Relaxed structures: TiBi

Sheets with different numbers of (001) layers were taken from layered TiBi, stacked as in the bulk. Each sheet stands free in vacuum, and its atoms and in-plane lattice relaxed.

TiBi (P4/nmm), relaxed in r2SCAN+D3(BJ) (VASP):
{"group": "P4/nmm", "origin": 2, "cell": {"a": 3.511, "c": 7.772}, "sites": [["Bi", "2c", 0.25, 0.25, 0.2919], ["Ti", "2c", 0.25, 0.25, 0.9083]]}

TiBi (P4/nmm), relaxed in rev-vdW-DF2 (Quantum ESPRESSO):
{"group": "P4/nmm", "origin": 2, "cell": {"a": 3.505, "c": 7.924}, "sites": [["Bi", "2c", 0.25, 0.25, 0.2911], ["Ti", "2c", 0.25, 0.25, 0.9124]]}

TiBi (P4/nmm), relaxed in SCAN+rVV10 (VASP):
{"group": "P4/nmm", "origin": 2, "cell": {"a": 3.547, "c": 7.492}, "sites": [["Bi", "2c", 0.25, 0.25, 0.2951], ["Ti", "2c", 0.25, 0.25, 0.9007]]}

A sheet of TiBi (P4/nmm), 1 layer, relaxed in r2SCAN+D3(BJ) (VASP):
4
Lattice="3.4938 0 0 0 3.4938 0 0 0 17.6218" pbc="T T F"
Bi 1.747 0 6.505
Ti 0 1.747 8.113
Ti 1.747 0 9.508
Bi 0 1.747 11.117

A sheet of TiBi (P4/nmm), 1 layer, relaxed in rev-vdW-DF2 (Quantum ESPRESSO):
4
Lattice="3.4965 0 0 0 3.4965 0 0 0 17.6218" pbc="T T F"
Bi 1.748 0 6.499
Ti 0 1.748 8.125
Ti 1.748 0 9.497
Bi 0 1.748 11.123

A sheet of TiBi (P4/nmm), 1 layer, relaxed in SCAN+rVV10 (VASP):
4
Lattice="3.4948 0 0 0 3.4948 0 0 0 17.6218" pbc="T T F"
Bi 1.747 0 6.531
Ti 0 1.747 8.097
Ti 1.747 0 9.525
Bi 0 1.747 11.091

A sheet of TiBi (P4/nmm), 2 layers, relaxed in r2SCAN+D3(BJ) (VASP):
8
Lattice="3.4992 0 0 0 3.4992 0 0 0 25.5224" pbc="T T F"
Bi 1.75 0 6.525
Ti 0 1.75 8.118
Ti 1.75 0 9.525
Bi 0 1.75 11.11
Bi 1.75 0 14.412
Ti 0 1.75 15.998
Ti 1.75 0 17.404
Bi 0 1.75 18.998

A sheet of TiBi (P4/nmm), 2 layers, relaxed in rev-vdW-DF2 (Quantum ESPRESSO):
8
Lattice="3.5006 0 0 0 3.5006 0 0 0 25.5224" pbc="T T F"
Bi 1.75 0 6.473
Ti 0 1.75 8.091
Ti 1.75 0 9.472
Bi 0 1.75 11.092
Bi 1.75 0 14.431
Ti 0 1.75 16.051
Ti 1.75 0 17.431
Bi 0 1.75 19.049

A sheet of TiBi (P4/nmm), 3 layers, relaxed in r2SCAN+D3(BJ) (VASP):
12
Lattice="3.5007 0 0 0 3.5007 0 0 0 33.423" pbc="T T F"
Bi 1.75 0 6.557
Ti 0 1.75 8.151
Ti 1.75 0 9.557
Bi 0 1.75 11.143
Bi 1.75 0 14.428
Ti 0 1.75 16.001
Ti 1.75 0 17.422
Bi 0 1.75 18.994
Bi 1.75 0 22.28
Ti 0 1.75 23.866
Ti 1.75 0 25.272
Bi 0 1.75 26.866

A sheet of TiBi (P4/nmm), 3 layers, relaxed in rev-vdW-DF2 (Quantum ESPRESSO):
12
Lattice="3.5017 0 0 0 3.5017 0 0 0 33.423" pbc="T T F"
Bi 1.751 0 6.454
Ti 0 1.751 8.072
Ti 1.751 0 9.452
Bi 0 1.751 11.072
Bi 1.751 0 14.402
Ti 0 1.751 16.018
Ti 1.751 0 17.405
Bi 0 1.751 19.021
Bi 1.751 0 22.351
Ti 0 1.751 23.971
Ti 1.751 0 25.351
Bi 0 1.751 26.969
